Relaxed structures from a DFT study of interstitial Si in GeO2 (P42/mnm)

They can include metastable forms and reference structures, such as a clean host or a free molecule. Learned potentials proposed many of the starting structures, and made any amorphous part.

A periodic cell (Ge32O64Si, charge +2), relaxed in r2SCAN:
97
Lattice="0 8.8233 -5.7402 8.8233 0 -5.7402 -8.8233 0 -5.7402" pbc="T T T"
O 1.052 8.212 -15.787
O 1.313 5.784 -14.374
O -1.327 7.419 -14.367
Ge -0.123 8.78 -14.269
O -3.526 7.947 -12.951
O 0.842 3.542 -12.906
O -0.898 5.255 -12.949
Ge -2.212 6.6 -12.898
Ge 2.198 6.599 -12.915
O 0.823 7.92 -12.893
O 5.298 7.947 -12.88
O -1.33 3.022 -11.478
Ge -4.406 4.397 -11.471
Ge -0.093 4.45 -11.507
O 1.319 5.742 -11.494
O -3.081 5.765 -11.481
O 5.739 5.786 -11.465
O 3.078 7.415 -11.458
O -5.752 7.452 -11.489
O -1.35 7.46 -11.489
Ge -4.348 8.749 -11.518
Ge -0.013 8.807 -11.467
Ge 4.396 8.808 -11.467
O -0.866 0.814 -10.047
Si 1.937 1.014 -10.047
Ge -2.222 2.196 -10.047
Ge 2.449 3.14 -10.047
O -3.538 3.552 -10.047
O 5.244 3.552 -10.045
O 0.741 3.69 -10.047
O 3.388 5.032 -10.048
O -5.265 5.239 -10.047
O -0.931 5.292 -10.046
Ge -6.558 6.55 -10.046
Ge -2.216 6.613 -10.046
Ge 2.146 6.617 -10.047
Ge 6.615 6.601 -10.046
O -3.51 7.945 -10.046
O 0.846 7.956 -10.047
O 5.287 7.962 -10.046
O -3.079 1.336 -8.612
O 5.706 1.356 -8.616
O -5.75 3.045 -8.632
O -1.329 3.019 -8.615
Ge -4.406 4.397 -8.623
Ge -0.091 4.449 -8.585
O 1.322 5.741 -8.6
O -3.083 5.766 -8.613
O 5.739 5.787 -8.628
O 3.077 7.416 -8.635
O -5.75 7.451 -8.603
O -1.351 7.461 -8.605
Ge -4.347 8.748 -8.573
Ge -0.014 8.807 -8.627
Ge 4.397 8.809 -8.624
O 1.3 1.213 -8.504
Ge 4.508 4.444 -8.536
O 3.17 3.16 -8.373
O -5.285 0.81 -7.175
O 3.538 0.809 -7.178
Ge -6.619 2.19 -7.222
Ge -2.222 2.196 -7.177
Ge 6.601 2.196 -7.175
O 0.841 3.541 -7.185
O -3.469 3.594 -7.22
O -5.235 5.309 -7.21
Ge -2.213 6.599 -7.195
Ge 2.197 6.6 -7.177
O 0.819 7.917 -7.2
O -0.923 0.828 -7.136
Ge 2.205 2.191 -7.132
O 5.352 3.593 -7.134
O -0.898 5.254 -7.144
O 3.589 5.311 -7.143
O -5.65 3.157 -5.981
O -7.52 1.208 -5.85
Ge -4.314 4.442 -5.817
Ge -0.125 8.779 -5.823
O 1.331 1.334 -5.733
O 5.743 1.337 -5.74
O -3.12 1.356 -5.737
O -1.359 3.041 -5.736
O 3.074 3.045 -5.721
Ge -0.005 4.381 -5.73
O 1.313 5.783 -5.718
O -1.328 7.418 -5.727
O -5.279 0.644 -4.305
O -0.885 0.834 -4.307
O 3.53 0.827 -4.306
Ge -2.217 2.188 -4.307
Ge 2.204 2.191 -4.306
O 0.863 3.542 -4.306
O -0.886 5.238 -4.306
O 1.329 1.333 -2.88
O -1.359 3.04 -2.876
Ge -0.005 4.381 -2.881
O -0.923 0.828 -1.476

A periodic cell (Ge32O64Si, charge +4), relaxed in r2SCAN:
97
Lattice="0 8.8233 -5.7402 8.8233 0 -5.7402 -8.8233 0 -5.7402" pbc="T T T"
O 0.782 7.919 -15.789
O 2.898 7.67 -14.55
O -1.406 7.472 -14.352
O 1.356 5.706 -14.307
Ge -0.186 8.815 -14.306
O 0.823 3.47 -12.877
O -0.843 5.281 -12.936
Ge -2.209 6.585 -12.903
Ge 2.152 6.636 -12.886
O -3.592 7.901 -12.929
O 5.231 7.9 -12.902
O 0.815 7.976 -12.95
O -1.386 3.094 -11.471
O 3.043 3.129 -11.527
Ge -0.05 4.441 -11.499
Ge 4.423 4.476 -11.487
O -3.041 5.741 -11.47
O 1.337 5.742 -11.482
O -1.374 7.511 -11.496
O 3.017 7.511 -11.495
O 7.417 7.471 -11.482
Ge 4.401 8.819 -11.467
Ge 8.636 8.813 -11.53
O -5.923 7.671 -11.283
Si 2.198 0.005 -10.046
O -0.871 0.875 -10.048
Ge -2.249 2.22 -10.047
Ge 2.208 2.564 -10.048
O -3.579 3.528 -10.047
O 5.213 3.541 -10.045
O 0.763 3.564 -10.047
O -5.189 5.269 -10.046
O -0.847 5.305 -10.046
O 3.525 5.282 -10.046
Ge -6.635 6.27 -10.047
Ge -2.177 6.613 -10.046
Ge 2.174 6.631 -10.047
Ge 6.594 6.585 -10.045
O 5.236 7.933 -10.045
O -3.555 7.958 -10.045
O 0.829 7.955 -10.046
O 1.498 1.16 -8.808
O -3.051 1.322 -8.597
O -5.763 3.091 -8.611
O -1.385 3.091 -8.623
O 3.041 3.127 -8.567
O 7.445 3.094 -8.611
Ge -4.377 4.393 -8.594
Ge -0.048 4.439 -8.594
Ge 4.422 4.477 -8.605
O -3.041 5.74 -8.623
O 1.337 5.743 -8.611
O 5.775 5.739 -8.61
O -1.374 7.511 -8.596
O 3.016 7.511 -8.598
Ge 4.401 8.819 -8.623
O -0.834 0.931 -7.163
O 3.582 0.857 -7.208
Ge -6.58 2.197 -7.206
Ge -2.217 2.248 -7.189
Ge 6.607 2.249 -7.163
O 0.823 3.47 -7.216
O -3.582 3.553 -7.157
O 5.24 3.553 -7.196
O -0.843 5.28 -7.158
O -5.248 5.363 -7.216
Ge -2.209 6.584 -7.19
Ge 2.153 6.636 -7.206
O -5.241 0.857 -7.143
Ge 2.243 2.196 -7.147
O 3.574 5.364 -7.137
O 0.816 7.976 -7.144
Ge -4.24 0.018 -5.787
O 1.38 1.322 -5.754
O 5.771 1.322 -5.756
Ge 4.445 4.394 -5.759
O 1.356 5.705 -5.787
Ge -0.003 0.013 -5.729
O -3.022 1.361 -5.741
O -1.378 3.093 -5.742
O 3.059 3.09 -5.742
Ge -0.025 4.356 -5.748
O -3.048 5.739 -5.742
O -7.323 1.166 -5.543
O -5.209 0.914 -4.303
O -0.84 0.899 -4.307
O 3.568 0.878 -4.305
Ge -2.197 2.247 -4.307
Ge 2.222 2.202 -4.306
O 0.872 3.551 -4.306
O -0.816 5.291 -4.307
Ge -0.004 0.015 -2.885
O 1.38 1.323 -2.858
O -3.019 1.362 -2.871
Ge -0.025 4.358 -2.864
Ge -4.238 0.02 -2.822
O -0.834 0.933 -1.45

A periodic cell (Ge32O64Si), relaxed in r2SCAN:
97
Lattice="0 8.8233 -5.7402 8.8233 0 -5.7402 -8.8233 0 -5.7402" pbc="T T T"
O 0.893 8.027 -15.797
O -1.345 7.452 -14.381
O 3.062 7.471 -14.343
Ge -0.039 8.792 -14.335
O -0.927 5.326 -12.997
Ge -2.213 6.617 -12.935
Ge 2.19 6.611 -12.913
O -3.485 7.907 -12.933
O 0.811 7.908 -12.909
O 5.311 7.92 -12.877
O 0.783 3.745 -12.738
O 0.766 1.41 -11.823
Si 1.561 2.821 -11.484
O -1.425 3.099 -11.505
Ge -4.398 4.412 -11.488
Ge 4.439 4.512 -11.467
Ge -0.252 4.651 -11.482
O -3.049 5.739 -11.489
O 1.291 5.824 -11.456
O -1.332 7.422 -11.473
O -5.741 7.462 -11.486
O 3.057 7.482 -11.495
Ge -4.311 8.707 -11.48
Ge -0.02 8.788 -11.474
Ge 4.409 8.808 -11.481
Ge 8.698 8.78 -11.493
O 3.026 3.548 -11.149
O 0.671 3.631 -10.226
O -3.509 3.591 -10.052
O -5.257 5.292 -10.064
O 5.305 7.912 -10.085
O -0.936 0.817 -10.001
Ge -2.218 2.204 -10.049
O 5.313 3.586 -10.033
O -0.952 5.3 -9.965
O 3.696 5.478 -9.974
Ge 6.628 6.547 -10.035
Ge -6.62 6.624 -10.046
Ge -2.225 6.604 -10.026
Ge 2.213 6.627 -10.042
O -3.496 7.895 -10.028
O 0.842 7.949 -10.038
Ge 2.402 1.833 -9.771
O -5.666 3.048 -8.81
Ge 4.488 8.717 -8.668
O -3.088 1.343 -8.619
O 5.714 1.372 -8.625
O -1.336 3.044 -8.603
Ge -4.401 4.43 -8.627
Ge 0.008 4.38 -8.614
Ge 4.4 4.411 -8.616
O -7.488 5.745 -8.621
O 1.359 5.7 -8.632
O 5.767 5.744 -8.605
O -3.076 5.751 -8.581
O -1.334 7.428 -8.617
O 3.034 7.49 -8.596
Ge -4.322 8.733 -8.554
Ge -0.021 8.814 -8.606
O 3.09 3.022 -8.522
O 1.329 1.246 -8.41
Ge -6.272 1.982 -7.456
O -5.131 0.661 -7.213
O -0.912 0.811 -7.157
O 3.583 0.824 -7.174
Ge -2.227 2.189 -7.175
Ge 6.593 2.179 -7.178
O -3.615 3.513 -7.169
O 0.869 3.538 -7.175
O 5.273 3.558 -7.185
O -0.841 5.238 -7.183
O -5.265 5.309 -7.217
O 3.543 5.266 -7.168
Ge -2.157 6.588 -7.186
Ge 2.184 6.607 -7.179
O 0.822 7.923 -7.184
Ge 2.22 2.197 -7.115
O -3.007 5.728 -5.764
O -3.08 1.325 -5.735
O 1.336 1.315 -5.744
O 5.725 1.345 -5.726
O -1.352 3.047 -5.749
O 3.085 3.046 -5.74
Ge 0 4.393 -5.742
O 1.334 5.758 -5.731
O -1.322 7.385 -5.717
Ge 2.193 2.171 -4.37
O -5.101 0.693 -4.269
O -0.887 0.835 -4.315
O 3.56 0.801 -4.307
Ge -2.212 2.208 -4.301
O 0.866 3.535 -4.306
O -0.858 5.218 -4.298
O 1.358 1.306 -2.968
Ge 0.015 4.384 -2.865
O -1.292 3.019 -2.848
O -1.114 0.669 -1.514

A periodic cell (Ge32O64Si, charge +3, atomic moments summing to 0.8 μB), relaxed in r2SCAN:
97
Lattice="0 8.8233 -5.7402 8.8233 0 -5.7402 -8.8233 0 -5.7402" pbc="T T T"
O 1.042 8.184 -15.787
O 1.319 5.782 -14.369
O -1.329 7.418 -14.363
Ge -0.147 8.785 -14.268
O -0.897 5.255 -12.95
O -3.528 7.947 -12.95
O 0.852 3.539 -12.899
Ge -2.213 6.601 -12.896
Ge 2.198 6.601 -12.915
O 0.833 7.946 -12.906
O 5.295 7.947 -12.881
O -1.334 3.021 -11.476
Ge -4.404 4.392 -11.471
Ge -0.101 4.444 -11.514
O 1.318 5.732 -11.485
O -3.084 5.766 -11.478
O 5.737 5.791 -11.467
O 3.076 7.41 -11.46
O -5.756 7.468 -11.475
O -1.349 7.462 -11.486
Ge -4.342 8.763 -11.524
Ge -0.014 8.813 -11.467
Ge 4.397 8.807 -11.466
O -0.873 0.808 -10.046
Si 1.924 0.878 -10.046
Ge -2.233 2.194 -10.046
Ge 2.46 3.276 -10.048
O -3.54 3.549 -10.047
O 0.734 3.62 -10.046
O 5.256 3.564 -10.046
O 3.379 5.025 -10.048
O -5.26 5.229 -10.047
O -0.917 5.279 -10.045
Ge -6.549 6.52 -10.046
Ge -2.217 6.614 -10.046
Ge 2.131 6.639 -10.047
Ge 6.617 6.601 -10.046
O -3.53 7.96 -10.046
O 0.841 7.964 -10.047
O 5.285 7.959 -10.046
O -3.078 1.333 -8.609
O 1.307 1.264 -8.566
O 5.71 1.361 -8.617
O -5.747 3.041 -8.625
O -1.334 3.02 -8.616
Ge -4.404 4.391 -8.623
Ge -0.1 4.443 -8.577
O 1.319 5.732 -8.608
O -3.084 5.766 -8.615
O 5.737 5.792 -8.626
O 3.075 7.41 -8.633
O -5.755 7.466 -8.617
O -1.35 7.462 -8.607
Ge -4.342 8.762 -8.567
Ge -0.015 8.812 -8.628
Ge 4.397 8.807 -8.625
Ge 4.53 4.44 -8.532
O 3.186 3.096 -8.426
O -5.295 0.806 -7.173
O 3.529 0.806 -7.179
Ge -6.62 2.185 -7.224
Ge -2.221 2.196 -7.177
Ge 6.602 2.197 -7.175
O 0.852 3.539 -7.193
O -3.479 3.583 -7.22
O -5.249 5.283 -7.2
O 3.574 5.285 -7.153
Ge -2.214 6.601 -7.198
Ge 2.197 6.601 -7.176
O 0.831 7.945 -7.187
O -0.913 0.841 -7.137
Ge 2.205 2.186 -7.13
O 5.344 3.584 -7.134
O -0.897 5.255 -7.141
O -5.635 3.094 -5.929
O -7.515 1.263 -5.787
Ge -4.291 4.438 -5.821
Ge -0.148 8.786 -5.825
O 1.328 1.336 -5.736
O 5.744 1.333 -5.743
O -3.114 1.361 -5.736
O -1.357 3.044 -5.739
O 3.077 3.041 -5.728
Ge -0.002 4.379 -5.73
O 1.319 5.781 -5.723
O -1.33 7.418 -5.73
O -5.283 0.741 -4.305
O -0.884 0.836 -4.307
O 3.526 0.824 -4.306
Ge -2.206 2.19 -4.307
Ge 2.205 2.191 -4.306
O 0.87 3.545 -4.305
O -0.88 5.241 -4.306
O 1.326 1.335 -2.877
O -1.357 3.044 -2.873
Ge -0.003 4.38 -2.881
O -0.914 0.841 -1.476

A periodic cell (Ge32O64Si, charge +3, atomic moments summing to 0.9 μB), relaxed in r2SCAN:
97
Lattice="0 8.8233 -5.7402 8.8233 0 -5.7402 -8.8233 0 -5.7402" pbc="T T T"
O 0.895 8.003 -15.782
O 1.282 5.786 -14.374
O -1.248 7.446 -14.315
Ge 2.217 6.445 -12.969
O 5.344 7.978 -12.975
O 0.891 3.571 -12.936
O -0.879 5.241 -12.911
Ge -2.223 6.58 -12.938
O -3.524 7.966 -12.921
O 1.061 8.116 -12.725
O 1.334 1.371 -11.487
O -1.311 3.049 -11.487
Ge -4.398 4.447 -11.486
Ge -0.003 4.379 -11.486
O 1.337 5.746 -11.486
O -3.091 5.778 -11.487
O 5.747 5.81 -11.486
O -1.347 7.392 -11.487
O 3.13 7.41 -11.486
O -5.736 7.455 -11.485
Ge -4.416 8.802 -11.487
Ge 4.774 8.8 -11.485
O 1.063 8.115 -10.241
O -0.88 0.861 -10.054
Ge 2.218 2.204 -10.065
O -3.522 3.585 -10.062
O 5.301 3.58 -10.052
O -0.88 5.241 -10.061
Ge -6.621 6.622 -10.065
O -3.524 7.965 -10.052
Ge -2.18 2.247 -10.036
O 0.892 3.571 -10.036
O 3.565 5.225 -10.049
O -5.295 5.254 -10.037
Ge 2.217 6.445 -10.001
Ge -2.222 6.579 -10.035
Ge 6.683 6.601 -10.042
O 5.345 7.977 -9.997
O -3.154 1.381 -8.658
O -1.248 7.445 -8.658
Ge 0.019 0.046 -8.648
O 1.352 1.384 -8.591
O 5.669 1.381 -8.575
O -5.684 3.041 -8.597
O -1.338 3.047 -8.599
O 3.139 3.039 -8.635
Ge -4.37 4.419 -8.629
Ge -0.032 4.407 -8.628
Ge 4.453 4.418 -8.603
Ge 8.791 4.409 -8.604
O -3.065 5.78 -8.6
O 1.282 5.786 -8.596
O 5.758 5.779 -8.632
O -5.757 7.442 -8.59
O 3.068 7.439 -8.64
Ge -4.423 8.782 -8.647
Ge 4.398 8.783 -8.587
O -5.297 0.825 -7.19
O -0.924 0.849 -7.235
Ge -6.606 2.205 -7.167
Ge -2.263 2.226 -7.188
Ge 6.644 2.246 -7.197
Ge 2.202 2.38 -7.232
O -3.524 3.581 -7.18
O 0.855 3.601 -7.18
O 5.3 3.584 -7.17
O -5.257 5.226 -7.182
O -0.88 5.246 -7.18
O 3.527 5.252 -7.194
Ge -2.14 6.601 -7.19
Ge 2.202 6.621 -7.165
O 0.895 8.003 -7.19
O 3.359 0.711 -6.986
Ge -8.81 0.023 -5.747
Ge -0.35 0.024 -5.746
Si 2.214 0 -5.746
O -3.072 1.33 -5.746
O 1.292 1.41 -5.742
O 5.766 1.434 -5.746
O -5.721 3.046 -5.746
O -1.326 3.016 -5.746
O 3.083 3.077 -5.745
Ge -4.375 4.402 -5.745
Ge -0.031 4.426 -5.745
O 1.316 5.781 -5.745
O -1.331 7.496 -5.746
O 3.361 0.708 -4.503
O -5.298 0.823 -4.303
O -0.923 0.848 -4.258
Ge -2.262 2.226 -4.303
Ge 2.201 2.384 -4.259
O 0.854 3.601 -4.31
O -0.882 5.247 -4.311
O 1.354 1.384 -2.901
O -1.338 3.047 -2.892
Ge 0.022 0.043 -2.847
O -0.878 0.86 -1.44

A periodic cell (Ge78O156Si, charge +2), relaxed in r2SCAN:
235
Lattice="0 13.235 2.8701 -13.235 0 2.8701 8.8233 4.4117 11.4803" pbc="T T T"
O -5.268 0.848 1.441
O -0.854 0.849 1.436
Ge -2.228 2.22 1.438
O -0.936 5.328 1.437
O -3.064 1.347 2.873
O -7.493 1.353 2.872
O -5.761 3.062 2.869
O -1.356 3.066 2.873
Ge -4.418 4.426 2.867
Ge -0.097 4.488 2.9
O -7.455 5.806 2.886
O -3.088 5.782 2.878
O 1.33 5.775 2.886
O -1.361 7.491 2.876
Ge -0.02 8.831 2.876
O -1.345 11.845 2.89
O 1.317 1.219 2.978
Si -11.287 1.017 4.305
Ge -6.605 2.2 4.303
Ge -2.233 2.223 4.318
Ge -10.781 3.162 4.305
O 0.836 3.547 4.281
O -7.977 3.558 4.304
O -3.563 3.565 4.302
O -12.491 3.726 4.308
O -9.822 5.057 4.305
O -5.278 5.274 4.308
O -0.886 5.29 4.339
Ge -11.082 6.649 4.307
Ge -2.229 6.64 4.31
Ge 2.221 6.625 4.314
Ge -6.565 6.66 4.304
O -7.94 7.967 4.296
O -3.555 7.979 4.303
O 0.871 7.983 4.298
O -9.687 9.661 4.312
O -5.259 9.676 4.31
O -0.877 9.679 4.309
Ge -6.592 11.006 4.3
Ge -2.247 10.996 4.307
O -3.541 12.377 4.306
O 1.056 12.634 4.304
Ge 2.216 2.212 4.356
O -7.495 1.355 5.732
O -5.761 3.062 5.736
O -1.351 3.068 5.741
Ge -4.41 4.417 5.744
Ge 0.01 4.403 5.747
O -7.455 5.807 5.722
O -3.077 5.77 5.741
O 1.356 5.754 5.734
O -10.142 7.438 5.719
O -1.349 7.483 5.738
O 3.064 7.491 5.747
Ge -8.793 8.803 5.729
Ge -4.398 8.816 5.749
Ge -0.003 8.82 5.736
O -7.462 10.16 5.738
O 1.322 10.217 5.709
O -1.346 11.847 5.722
O -10.139 11.852 5.723
O -5.739 11.87 5.735
Ge -8.731 13.158 5.701
Ge -4.409 13.226 5.745
O 3.072 3.074 5.767
Ge -8.696 4.468 5.818
O -5.74 7.484 5.754
O -11.914 10.214 5.763
O -3.07 10.168 5.754
Ge -0.129 13.201 5.821
O -10.066 3.197 5.978
Ge -6.596 2.199 7.182
Ge -2.208 2.208 7.178
O 0.862 3.55 7.178
O -7.88 3.596 7.226
O -3.553 3.557 7.172
O 5.279 3.559 7.186
O -9.611 5.345 7.21
O -5.276 5.269 7.175
O -0.853 5.269 7.171
O 3.555 5.277 7.188
Ge -6.593 6.631 7.2
Ge -2.197 6.612 7.171
Ge 2.208 6.62 7.176
O -7.947 7.957 7.178
O -3.54 7.962 7.18
O 0.867 7.976 7.163
O -9.657 9.64 7.17
O -5.252 9.668 7.183
O -0.854 9.685 7.17
O 3.549 9.677 7.167
Ge -10.945 10.959 7.171
Ge -6.578 10.997 7.179
Ge -2.211 11.01 7.199
Ge 2.199 11.02 7.178
O -7.899 12.343 7.173
O 0.812 12.337 7.195
O -3.537 12.375 7.175
O -9.678 13.876 7.172
O -5.273 14.08 7.177
O -0.908 14.088 7.218
O -5.734 3.051 8.616
O -1.343 3.062 8.61
O 3.069 3.068 8.62
Ge -8.81 4.43 8.64
Ge -4.405 4.409 8.606
Ge 0.002 4.411 8.607
Ge 4.415 4.414 8.618
O -7.457 5.773 8.628
O -3.06 5.755 8.602
O 1.347 5.761 8.608
O 5.75 5.77 8.611
O -5.741 7.482 8.625
O -1.336 7.473 8.599
O 3.069 7.476 8.609
Ge -8.797 8.805 8.625
Ge -4.392 8.81 8.62
Ge 0.006 8.821 8.602
Ge 4.408 8.83 8.608
O -7.462 10.161 8.616
O -3.063 10.161 8.622
O 1.352 10.165 8.606
O -10.139 11.856 8.618
O -5.738 11.87 8.617
O -1.355 11.885 8.619
O 3.059 11.898 8.598
Ge -8.73 13.159 8.644
Ge -4.404 13.225 8.616
Ge -0.004 13.227 8.639
Ge 4.404 13.247 8.614
O -3.083 14.593 8.618
O 1.346 14.582 8.62
O -3.542 3.55 10.037
O 0.86 3.553 10.044
O -5.263 5.269 10.04
O -0.858 5.268 10.038
O 3.556 5.264 10.049
Ge -2.196 6.614 10.026
Ge 2.212 6.616 10.04
Ge 6.593 6.635 10.041
O 0.87 7.968 10.033
O 5.271 7.979 10.046
O -0.852 9.688 10.032
O 3.55 9.688 10.037
Ge 2.212 11.036 10.033
O 5.259 12.392 10.04
O -9.673 14.078 10.023
O -5.274 14.083 10.042
O 3.545 14.104 10.041
Ge -6.606 6.619 10.058
O -7.953 7.966 10.057
O -3.539 7.954 10.05
O -5.25 9.669 10.053
Ge -6.585 11.003 10.054
Ge -2.204 11.029 10.055
O -7.932 12.36 10.078
O -3.55 12.372 10.051
O 0.862 12.378 10.053
O -0.86 14.099 10.052
Ge 2.207 15.447 10.064
Ge 8.696 4.376 11.4
Ge 0.015 8.839 11.45
Ge -4.41 4.399 11.453
Ge -0.002 4.414 11.466
Ge 4.41 4.408 11.48
O -3.058 5.751 11.47
O 1.348 5.76 11.478
O 5.762 5.758 11.485
O -5.75 7.475 11.488
O -1.332 7.479 11.452
O 3.092 7.461 11.469
O 7.471 7.477 11.484
Ge -4.392 8.809 11.482
Ge 4.403 8.837 11.474
O -7.479 10.174 11.478
O -3.049 10.157 11.491
O 1.364 10.186 11.463
O 5.737 10.193 11.47
O -5.751 11.887 11.483
O -1.354 11.905 11.477
O 3.072 11.904 11.467
Ge -4.406 13.232 11.482
Ge -0.001 13.24 11.484
Ge 4.4 13.253 11.473
O -7.482 14.59 11.475
O -3.064 14.582 11.48
O 1.345 14.585 11.487
O 5.752 14.582 11.469
O -0.844 5.249 12.929
O -5.315 5.262 12.874
Ge -2.19 6.619 12.864
Ge 2.226 6.611 12.901
O -3.569 7.955 12.946
O 0.945 8.007 12.863
O 5.265 7.981 12.916
O -5.294 9.699 12.884
O 3.541 9.689 12.914
O -0.788 9.755 12.881
Ge -2.192 11.038 12.912
Ge -6.643 11.056 12.908
Ge 2.218 11.055 12.89
Ge 6.577 11.067 12.912
O -3.545 12.379 12.921
O 0.86 12.377 12.916
O 5.26 12.399 12.91
O -5.273 14.094 12.908
O -0.862 14.085 12.923
O 3.55 14.102 12.913
O 7.96 14.1 12.914
Ge -6.616 15.443 12.907
Ge -2.202 15.437 12.913
Ge 2.204 15.445 12.919
Ge 6.605 15.428 12.893
O 5.287 16.792 12.922
O -1.237 7.602 14.113
O -3.09 5.626 14.24
Ge -4.508 8.9 14.325
Ge 0.127 8.88 14.271
O -3.081 10.185 14.341
O -5.773 11.903 14.343
O 3.08 11.9 14.335
Ge -4.425 13.243 14.34
Ge 4.406 13.248 14.345
O -3.062 14.57 14.346
O 5.751 14.582 14.339
O -5.762 16.293 14.343
O -1.324 11.852 14.376
Ge 0.004 13.237 14.351
O 1.354 14.575 14.351
O -1.348 16.297 14.353
O 3.08 16.289 14.351
O 0.892 16.767 15.749
O -3.563 12.402 15.791
Ge -2.213 15.429 15.773
O -3.597 16.745 15.765
